Relaxed structures: WS2

A uniaxial stress strained WS2 along [11-20]. Positive strain is tensile. The atoms and the rest of the lattice relaxed, so that the only stress is the imposed one.

WS2 (P63/mmc), -2.4% uniaxial strain along [11-20], relaxed in PBE+D3(BJ) (GPAW):
{"group": "Cmcm", "cell": {"a": 3.077, "b": 5.487, "c": 12.164}, "sites": [["S", "8f", 0, 0.3355, 0.6196], ["W", "4c", 0, 0.3329, 0.25]]}

WS2 (P63/mmc), -1.2% uniaxial strain along [11-20], relaxed in PBE+D3(BJ) (GPAW):
{"group": "Cmcm", "cell": {"a": 3.115, "b": 5.474, "c": 12.145}, "sites": [["S", "8f", 0, 0.3345, 0.6198], ["W", "4c", 0, 0.3331, 0.25]]}

WS2 (P63/mmc), +1.2% uniaxial strain along [11-20], relaxed in PBE+D3(BJ) (GPAW):
{"group": "Cmcm", "cell": {"a": 3.191, "b": 5.447, "c": 12.106}, "sites": [["S", "8f", 0, 0.3321, 0.1203], ["W", "4c", 0, 0.3336, 0.75]]}

WS2 (P63/mmc), +2.4% uniaxial strain along [11-20], relaxed in PBE+D3(BJ) (GPAW):
{"group": "Cmcm", "cell": {"a": 3.229, "b": 5.433, "c": 12.087}, "sites": [["S", "8f", 0, 0.3303, 0.1205], ["W", "4c", 0, 0.3345, 0.75]]}

WS2 (P63/mmc), +2.4% uniaxial strain along [11-20], other dimensions held, relaxed in PBE+D3(BJ) (GPAW):
{"group": "Cmcm", "cell": {"a": 3.229, "b": 5.461, "c": 12.126}, "sites": [["S", "8f", 0, 0.3309, 0.1211], ["W", "4c", 0, 0.3343, 0.75]]}
